Relaxed structures: Y2ScInN4

Films of Y2ScInN4 with (11-20) faces were cut to different thicknesses. Each has the bulk's composition, and bare surfaces. The in-plane lattice was held at the bulk's, and all atoms relaxed.

Y2ScInN4 (R-3m), relaxed in LDA:
{"group": "R-3m", "cell": {"a": 3.327, "c": 31.882}, "sites": [["In", "3b", 0, 0, 0.5], ["N", "6c", 0, 0, 0.1254], ["N", "6c", 0, 0, 0.3725], ["Sc", "3a", 0, 0, 0], ["Y", "6c", 0, 0, 0.25]]}

The (11-20) surface of Y2ScInN4 (R-3m), 5.0 Å film, relaxed in LDA:
24
Lattice="10.7996 0 0 -1.0251 5.6711 0 0 0 16.3273" pbc="T T F"
In 5.4 0 6.508
Y 2.353 1.23 6.486
N 6.2 1.918 6.55
N 3.575 3.753 6.55
Y 7.421 4.441 6.486
N 9.451 0.843 6.646
N 0.324 4.829 6.646
Sc -0.513 2.836 6.737
Sc 0 0 8.164
N 3.608 0.804 8.164
Y 7.775 1.45 8.164
N 0.945 2.076 8.164
In 4.887 2.836 8.164
N 8.829 3.595 8.164
Y 1.999 4.221 8.164
N 6.166 4.867 8.164
Sc -0.513 2.836 9.591
N 9.451 0.843 9.681
N 0.324 4.829 9.681
In 5.4 0 9.82
Y 2.353 1.23 9.841
N 6.2 1.918 9.777
N 3.575 3.753 9.777
Y 7.421 4.441 9.841

The (11-20) surface of Y2ScInN4 (R-3m), 6.7 Å film, relaxed in LDA:
32
Lattice="10.7996 0 0 -1.0251 5.6711 0 0 0 17.9909" pbc="T T F"
Y 2.428 1.399 6.487
N 6.337 2.035 6.497
N 3.438 3.636 6.497
Y 7.346 4.273 6.487
In 5.4 0 6.634
N 9.417 0.78 6.727
N 0.357 4.891 6.727
Sc -0.513 2.836 6.798
In 4.887 2.836 7.883
Sc 0 0 8
N 3.853 0.791 8.039
N 0.972 2.097 8.008
N 8.803 3.574 8.008
N 5.922 4.881 8.039
Y 7.804 1.394 8.101
Y 1.971 4.277 8.101
Y 2.483 1.441 9.89
Y 7.291 4.23 9.89
N 9.315 0.738 9.983
N 6.434 2.045 9.952
Sc -0.513 2.836 9.991
N 3.34 3.626 9.952
N 0.459 4.933 9.983
In 5.4 0 10.107
Sc 0 0 11.193
N 0.87 2.056 11.264
N 8.905 3.615 11.264
In 4.887 2.836 11.357
N 3.95 0.8 11.494
Y 7.859 1.437 11.504
Y 1.916 4.234 11.504
N 5.824 4.871 11.494

The (11-20) surface of Y2ScInN4 (R-3m), 8.3 Å film, relaxed in LDA:
40
Lattice="10.7996 0 0 -1.0251 5.6711 0 0 0 19.6545" pbc="T T F"
Y 2.437 1.491 6.502
N 6.317 2.061 6.514
N 3.458 3.61 6.514
Y 7.337 4.18 6.502
In 5.4 0 6.592
N 9.481 0.856 6.694
N 0.294 4.815 6.694
Sc -0.513 2.836 6.794
In 4.887 2.836 8.047
Sc 0 0 8.114
N 3.824 0.78 8.054
Y 7.856 1.353 8.1
N 0.959 2.127 8.134
N 8.816 3.544 8.134
Y 1.919 4.318 8.1
N 5.95 4.891 8.054
In 5.4 0 9.827
N 9.388 0.731 9.827
Y 2.453 1.456 9.827
N 6.276 2.049 9.827
Sc -0.513 2.836 9.827
N 3.499 3.622 9.827
Y 7.321 4.215 9.827
N 0.386 4.94 9.827
Sc 0 0 11.54
N 0.959 2.127 11.521
N 8.816 3.544 11.521
N 3.824 0.78 11.6
Y 7.856 1.353 11.555
In 4.887 2.836 11.607
Y 1.919 4.318 11.555
N 5.95 4.891 11.6
Sc -0.513 2.836 12.86
N 9.481 0.856 12.961
N 0.294 4.815 12.961
In 5.4 0 13.063
N 6.317 2.061 13.141
N 3.458 3.61 13.141
Y 2.437 1.491 13.152
Y 7.337 4.18 13.152
